Relaxed structures: ZrRuP

The amount of Hf in ZrRuP was varied, by putting it in place of one Zr atom in cells of 24 and 12 atoms. In each cell the atoms and the lattice relaxed.

Hf substituting for Zr in ZrRuP (Pnma), 12.5% Hf, relaxed in r2SCAN:
24
Lattice="-6.4405 3.8762 -0.001 6.4405 3.8762 0.001 -0.0012 -3.8762 -7.3141" pbc="T T T"
Ru -4.19 0.977 -6.862
Ru 2.251 0.961 -6.861
P -1.78 0.971 -6.428
P 4.66 0.967 -6.427
Zr 0.141 -0.969 -5.985
Zr 0.137 2.907 -5.984
Hf -3.077 2.907 -4.991
Zr 3.358 2.907 -4.986
P -4.991 0.971 -4.542
P 1.45 0.967 -4.541
Ru -0.978 0.973 -4.104
Ru -0.978 4.841 -4.104
Ru 0.981 -0.969 -3.223
Ru 0.967 2.907 -3.212
P -1.447 2.907 -2.78
P 4.995 2.907 -2.774
Zr -3.36 0.973 -2.328
Zr 3.081 0.965 -2.327
Zr -0.141 0.966 -1.33
Zr -0.141 4.848 -1.33
P -4.668 2.907 -0.876
P 1.775 2.907 -0.89
Ru -2.25 2.907 -0.446
Ru 4.191 2.907 -0.437

Hf substituting for Zr in ZrRuP (Pnma), 12.5% Hf, relaxed in PBEsol:
24
Lattice="-6.3915 3.8506 -0.0009 6.3915 3.8506 0.0009 -0.001 -3.8506 -7.2789" pbc="T T T"
Ru -4.155 0.969 -6.832
Ru 2.237 0.956 -6.831
P -1.764 0.964 -6.392
P 4.628 0.961 -6.391
Zr 0.139 -0.963 -5.962
Zr 0.137 2.888 -5.961
Hf -3.054 2.888 -4.961
Zr 3.332 2.888 -4.956
P -4.953 0.964 -4.526
P 1.438 0.962 -4.525
Ru -0.966 0.966 -4.082
Ru -0.966 4.81 -4.082
Ru 0.969 -0.963 -3.208
Ru 0.957 2.888 -3.199
P -1.437 2.888 -2.758
P 4.956 2.888 -2.755
Zr -3.334 0.965 -2.322
Zr 3.058 0.961 -2.321
Zr -0.139 0.96 -1.318
Zr -0.139 4.816 -1.318
P -4.633 2.888 -0.88
P 1.76 2.888 -0.891
Ru -2.237 2.888 -0.442
Ru 4.156 2.888 -0.434

Hf substituting for Zr in ZrRuP (Pnma), 25% Hf, relaxed in r2SCAN:
12
Lattice="0 -3.8729 0 -6.4297 0 -0.0021 -0.0024 0 -7.3119" pbc="T T T"
Ru -4.182 -2.905 -6.853
P -1.782 -2.905 -6.421
Zr -6.292 -0.968 -5.987
Hf -3.074 -0.968 -4.986
P -4.977 -2.905 -4.545
Ru -0.985 -2.905 -4.105
Ru -5.453 -0.968 -3.226
P -1.447 -0.968 -2.778
Zr -3.354 -2.905 -2.33
Zr -0.141 -2.905 -1.328
P -4.661 -0.968 -0.887
Ru -2.246 -0.968 -0.438

Hf substituting for Zr in ZrRuP (Pnma), 25% Hf, relaxed in PBEsol:
12
Lattice="0 -3.8471 0 -6.3818 0 -0.0018 -0.0021 0 -7.2761" pbc="T T T"
Ru -4.149 -2.885 -6.824
P -1.765 -2.885 -6.386
Zr -6.244 -0.962 -5.963
Hf -3.051 -0.962 -4.957
P -4.942 -2.885 -4.528
Ru -0.973 -2.885 -4.082
Ru -5.416 -0.962 -3.21
P -1.436 -0.962 -2.756
Zr -3.329 -2.885 -2.323
Zr -0.139 -2.885 -1.316
P -4.627 -0.962 -0.889
Ru -2.232 -0.962 -0.435
